Relaxed structures: SnSc2Te4

The crystal structure of SnSc2Te4 was changed from I-4m2 to R3m or R-3m. The composition was held, and the atoms and the lattice relaxed within each structure's symmetry.

SnSc2Te4 (I-4m2), relaxed in rev-vdW-DF2 (VASP):
{"group": "I-4m2", "cell": {"a": 6.014, "c": 11.925}, "sites": [["Sc", "2b", 0, 0, 0.5], ["Sc", "2c", 0, 0.5, 0.25], ["Sn", "2a", 0, 0, 0], ["Te", "4e", 0, 0, 0.261], ["Te", "4f", 0, 0.5, 0.0045]]}

SnSc2Te4 (I-4m2), relaxed in vdW-DF-cx (SIESTA):
{"group": "I-4m2", "cell": {"a": 6.015, "c": 11.881}, "sites": [["Sc", "2b", 0, 0, 0.5], ["Sc", "2c", 0, 0.5, 0.25], ["Sn", "2a", 0, 0, 0], ["Te", "4e", 0, 0, 0.2611], ["Te", "4f", 0, 0.5, 0.0033]]}

SnSc2Te4 (R3m), relaxed in vdW-DF-cx (SIESTA):
{"group": "R3m", "cell": {"a": 4.132, "c": 43.055}, "sites": [["Sc", "3a", 0, 0, 0.5768], ["Sc", "3a", 0, 0, 0.9961], ["Sn", "3a", 0, 0, 0.4298], ["Te", "3a", 0, 0, 0.1363], ["Te", "3a", 0, 0, 0.287], ["Te", "3a", 0, 0, 0.6999], ["Te", "3a", 0, 0, 0.8741]]}

SnSc2Te4 (R-3m), unstable to distortion according to a learned potential, relaxed in rev-vdW-DF2 (VASP):
{"group": "R-3m", "cell": {"a": 4.153, "c": 45.085}, "sites": [["Sc", "6c", 0, 0, 0.1386], ["Sn", "3a", 0, 0, 0], ["Te", "6c", 0, 0, 0.2939], ["Te", "6c", 0, 0, 0.4401]]}

SnSc2Te4 (R-3m), unstable to distortion according to a learned potential, relaxed in vdW-DF-cx (SIESTA):
{"group": "R-3m", "cell": {"a": 4.132, "c": 45.144}, "sites": [["Sc", "6c", 0, 0, 0.1383], ["Sn", "3a", 0, 0, 0], ["Te", "6c", 0, 0, 0.2936], ["Te", "6c", 0, 0, 0.4392]]}
